Relaxed structures: K2PdS2

In K2PdS2, every S atom was replaced by O, Se or Te. Each began in the structure of K2PdS2, and the atoms and the lattice relaxed within its symmetry.

K2PdO2 (Cmc21), relaxed in PBEsol (VASP):
{"group": "Cmc2_1", "cell": {"a": 3.129, "b": 10.963, "c": 9.522}, "sites": [["K", "4a", 0, 0.1043, 0.9763], ["K", "4a", 0, 0.3501, 0.7973], ["O", "4a", 0, 0.0271, 0.7163], ["O", "4a", 0, 0.2118, 0.5388], ["Pd", "4a", 0, 0.3791, 0.1306]]}

K2PdSe2 (Cmc21), relaxed in r2SCAN (VASP):
{"group": "Cmc2_1", "cell": {"a": 3.782, "b": 11.986, "c": 12.335}, "sites": [["K", "4a", 0, 0.0713, 0.9971], ["K", "4a", 0, 0.3244, 0.7847], ["Pd", "4a", 0, 0.3707, 0.126], ["Se", "4a", 0, 0.0505, 0.7342], ["Se", "4a", 0, 0.2072, 0.5173]]}

K2PdTe2 (Cmc21), relaxed in r2SCAN (VASP):
{"group": "Cmc2_1", "cell": {"a": 4.031, "b": 12.765, "c": 13.119}, "sites": [["K", "4a", 0, 0.0676, 0.9999], ["K", "4a", 0, 0.3226, 0.781], ["Pd", "4a", 0, 0.3702, 0.1259], ["Te", "4a", 0, 0.0518, 0.7353], ["Te", "4a", 0, 0.2082, 0.5172]]}

K2PdTe2 (Cmc21), relaxed in PBEsol (VASP):
{"group": "Cmc2_1", "cell": {"a": 4.005, "b": 12.636, "c": 12.955}, "sites": [["K", "4a", 0, 0.0693, 0.0009], ["K", "4a", 0, 0.3247, 0.7804], ["Pd", "4a", 0, 0.37, 0.1258], ["Te", "4a", 0, 0.054, 0.7357], ["Te", "4a", 0, 0.2066, 0.5166]]}

K2PdSe2 (Cmc21), held on the lattice of K2PdS2, relaxed in r2SCAN (VASP):
{"group": "Cmc2_1", "cell": {"a": 3.624, "b": 11.575, "c": 11.874}, "sites": [["K", "4a", 0, 0.0674, 0.9988], ["K", "4a", 0, 0.3221, 0.7833], ["Pd", "4a", 0, 0.3691, 0.1262], ["Se", "4a", 0, 0.0473, 0.7399], ["Se", "4a", 0, 0.2121, 0.5112]]}

K2PdSe2 (Cmc21), held on the lattice of K2PdS2, relaxed in PBEsol (VASP):
{"group": "Cmc2_1", "cell": {"a": 3.611, "b": 11.468, "c": 11.744}, "sites": [["K", "4a", 0, 0.0692, 0.0002], ["K", "4a", 0, 0.325, 0.7826], ["Pd", "4a", 0, 0.3686, 0.1258], ["Se", "4a", 0, 0.0502, 0.7406], ["Se", "4a", 0, 0.2104, 0.51]]}
